Crystal record: HfVIr6 (Fm-3m)

This crystal was built from TaIr3 (Pm-3m) by replacing 50% of the Ta by Hf in an ordered pattern, then replacing Ta by V.

Method
The geometry is from r2SCAN (VASP, 500 eV cutoff) under symmetry constraints. Single-point runs followed with RPA@r2SCAN (VASP). Values from PBEsol (VASP) and the machine-learned potential SevenNet-0 follow a separate relaxation.

Computing times, on virtual CPUs of a shared Intel Xeon server
Method | k-points | One run
r2SCAN (VASP) | 9×9×9 | not given
r2SCAN (GPAW) | 9×9×9 | 8.3 min on 8 CPUs
PBEsol (VASP) | 9×9×9 | not given
MS1 (VASP) | 9×9×9 | not given
RPA@r2SCAN (VASP) | n/a | not given
SevenNet-0 | n/a | under 1 s on 1 CPU
One run is the wall time to compute the 8-atom cell from scratch, at fixed geometry with those k-points, plus any analysis of its bands, orbitals and charges, which differs between methods. The RPA's time for a cell covers about twenty starts of its program, on the primitive cell and several k-meshes, which count as one run.

The RPA's numerical error is about 5 meV per atom in a crystal with a clear gap and 15 in one without, or at times three times that, so it doesn't resolve smaller differences. The density of states is a broadened average over interpolated bands, and can be 20% or more from the value at the Fermi level itself.

Structure
The crystal is cubic (Fm-3m). Its primitive cell in POSCAR format:
HfVIr6
1.0
0 3.8807 3.8807
3.8807 0 3.8807
3.8807 3.8807 0
Hf V Ir
1 1 6
Direct
0 0 0
0.5 0.5 0.5
0.5 0 0
0 0.5 0.5
0 0.5 0
0.5 0 0.5
0 0 0.5
0.5 0.5 0

Stability
At 0 K, SevenNet-0 finds no imaginary vibration in a supercell of 64 atoms.

Properties
Formation energy (eV/atom): r2SCAN gives −0.692, PBEsol gives −0.631, RPA@r2SCAN gives −0.665, SevenNet-0 gives −0.587
Volume per atom (Å³): r2SCAN gives 14.61, PBEsol gives 14.38, SevenNet-0 gives 14.93
Bulk modulus (GPa): SevenNet-0 gives 293
Density of states at E_F (states/eV per atom): r2SCAN gives 0.50, PBEsol gives 0.53

It has no band gap in r2SCAN, and the states at the Fermi level are mainly Ir d.